Relaxed structures: Pd3In7

A uniaxial stress strained Pd3In7 along [001]. Positive strain is tensile. The atoms and the rest of the lattice relaxed, so that the only stress is the imposed one.

Pd3In7 (Im-3m), relaxed in r2SCAN (VASP):
{"group": "Im-3m", "cell": {"a": 9.515}, "sites": [["In", "12d", 0, 0.25, 0.5], ["In", "16f", 0.1619, 0.1619, 0.1619], ["Pd", "12e", 0, 0, 0.3482]]}

Pd3In7 (Im-3m), -1.2% uniaxial strain along [001], relaxed in r2SCAN (VASP):
{"group": "I4/mmm", "cell": {"a": 9.549, "c": 9.401}, "sites": [["In", "4d", 0, 0.5, 0.25], ["In", "8j", 0, 0.2505, 0.5], ["In", "16m", 0.1617, 0.1617, 0.1625], ["Pd", "4e", 0, 0, 0.3482], ["Pd", "8i", 0, 0.348, 0]]}

Pd3In7 (Im-3m), -1.2% uniaxial strain along [001], relaxed in PBEsol (VASP):
{"group": "I4/mmm", "cell": {"a": 9.471, "c": 9.322}, "sites": [["In", "4d", 0, 0.5, 0.25], ["In", "8j", 0, 0.2505, 0.5], ["In", "16m", 0.1619, 0.1619, 0.1627], ["Pd", "4e", 0, 0, 0.3483], ["Pd", "8i", 0, 0.3481, 0]]}

Pd3In7 (Im-3m), +1.2% uniaxial strain along [001], relaxed in r2SCAN (VASP):
{"group": "I4/mmm", "cell": {"a": 9.485, "c": 9.63}, "sites": [["In", "4d", 0, 0.5, 0.25], ["In", "8j", 0, 0.2495, 0.5], ["In", "16m", 0.1621, 0.1621, 0.1613], ["Pd", "4e", 0, 0, 0.348], ["Pd", "8i", 0, 0.3483, 0]]}

Pd3In7 (Im-3m), +1.2% uniaxial strain along [001], relaxed in PBEsol (VASP):
{"group": "I4/mmm", "cell": {"a": 9.405, "c": 9.549}, "sites": [["In", "4d", 0, 0.5, 0.25], ["In", "8j", 0, 0.2495, 0.5], ["In", "16m", 0.1623, 0.1623, 0.1616], ["Pd", "4e", 0, 0, 0.3481], ["Pd", "8i", 0, 0.3484, 0]]}

Pd3In7 (Im-3m), +2.4% uniaxial strain along [001], relaxed in r2SCAN (VASP):
{"group": "I4/mmm", "cell": {"a": 9.456, "c": 9.744}, "sites": [["In", "4d", 0, 0.5, 0.25], ["In", "8j", 0, 0.249, 0.5], ["In", "16m", 0.1624, 0.1624, 0.1609], ["Pd", "4e", 0, 0, 0.3477], ["Pd", "8i", 0, 0.3482, 0]]}

Pd3In7 (Im-3m), +2.4% uniaxial strain along [001], relaxed in PBEsol (VASP):
{"group": "I4/mmm", "cell": {"a": 9.376, "c": 9.662}, "sites": [["In", "4d", 0, 0.5, 0.25], ["In", "8j", 0, 0.2489, 0.5], ["In", "16m", 0.1627, 0.1627, 0.1612], ["Pd", "4e", 0, 0, 0.3478], ["Pd", "8i", 0, 0.3484, 0]]}

Pd3In7 (Im-3m), +2.4% uniaxial strain along [001], other dimensions held, relaxed in r2SCAN (VASP):
{"group": "I4/mmm", "cell": {"a": 9.515, "c": 9.744}, "sites": [["In", "4d", 0, 0.5, 0.25], ["In", "8j", 0, 0.2492, 0.5], ["In", "16m", 0.1621, 0.1621, 0.1609], ["Pd", "4e", 0, 0, 0.348], ["Pd", "8i", 0, 0.3484, 0]]}

Pd3In7 (Im-3m), +2.4% uniaxial strain along [001], other dimensions held, relaxed in PBEsol (VASP):
{"group": "I4/mmm", "cell": {"a": 9.435, "c": 9.662}, "sites": [["In", "4d", 0, 0.5, 0.25], ["In", "8j", 0, 0.2492, 0.5], ["In", "16m", 0.1624, 0.1624, 0.1612], ["Pd", "4e", 0, 0, 0.3481], ["Pd", "8i", 0, 0.3486, 0]]}
